Computed properties of Na2VS2F (C2/m)

The starting structure is a calculated one, made by putting other elements into a structure from the Materials Project or the Crystallography Open Database and relaxing it with the learned potential PET-OMat.

Structure relaxed by PBEsol in our DFT code. Relaxed separately: the machine-learned potential MACE-MPA-0 and the hybrid HSE06 (our DFT code).

Computing times, on virtual CPUs of a shared AMD EPYC server
Method | k-points | One run
PBEsol (our DFT code) | 9×5×3 | 42 s on 1 CPU
r2SCAN (GPAW) | 9×5×3 | not given
HSE06 (our DFT code) | 9×5×3 | 81 s on 8 CPUs
HISS (our DFT code) | 9×5×3 | 85 s on 8 CPUs
MACE-MPA-0 | n/a | under 1 s on 1 CPU
PBEsol+DMFT (w2dynamics) | 12×12×4 | not given
One run is the wall time to compute the 12-atom cell from scratch, at fixed geometry with those k-points, plus any analysis of its bands, orbitals and charges, which differs between methods. DMFT's k-points and times are for primitive cells, which can have fewer atoms, and one run covers its bands and all the iterations of its loop.

To within 0.02 Å, the relaxed crystal has the higher symmetry P-3m1. A machine-learned potential finds that this structure, once disturbed, distorts and gains at least 9 meV per atom. In a test of crystals so near a higher symmetry, about one in twenty had stopped over 1 meV per atom short of its minimum. The formation energy's elemental references include the S8 molecule. The density of states is a broadened average over interpolated bands, and can be 20% or more from the value at the Fermi level itself. Bulk Na2VS2F was computed with one antiparallel order, which can lower its symmetry. At its relaxed geometry under PBEsol, the parallel order ends about 110 meV per magnetic atom higher, and no other order was tried.

The crystal is monoclinic (C2/m). Its 12-atom cell in extended XYZ format, in Å:
12
Lattice="-3.3956 0 0 0 5.9002 -0.0001 0 -0.0132 -9.3191" pbc="T T T"
F 0 -0.007 -4.66
F -1.698 2.943 -4.66
Na 0 1.962 -3.349
Na -1.698 0.975 -5.97
Na -1.698 4.912 -3.349
Na 0 3.925 -5.97
S 0 1.96 -7.938
S -1.698 0.977 -1.381
S -1.698 4.91 -7.938
S 0 3.927 -1.382
V 0 0 0
V -1.698 2.95 0

At 0 K, PBEsol finds it unstable, with imaginary vibration at the zone centre (down to 71i cm⁻¹).

Formation energy (eV/atom): PBEsol gives −1.606, HSE06 gives −1.873
Volume per atom (Å³): PBEsol gives 15.56, MACE-MPA-0 gives 16.78, HSE06 gives 16.48
Bulk modulus (GPa): PBEsol gives 54, MACE-MPA-0 gives 46
Density of states within 0.4 eV of E_F (states/eV per atom): PBEsol gives 0.44

It has no band gap in PBEsol, and the states at the Fermi level are mainly V d. Dynamical mean-field theory (PBEsol+DMFT in w2dynamics; U = 5.8 eV and J = 0.64 eV on V d; a static U of 12 eV on F p and 3 eV on S p) describes the paramagnet at 600 K. Such results depend on U and J, and some true Mott insulators stay metals. The paramagnet is a metal whose quasiparticles are damped, so its mass enhancement is rough. It has a mass enhancement of 3.2 and unscreened d moments of up to 1.7 μB.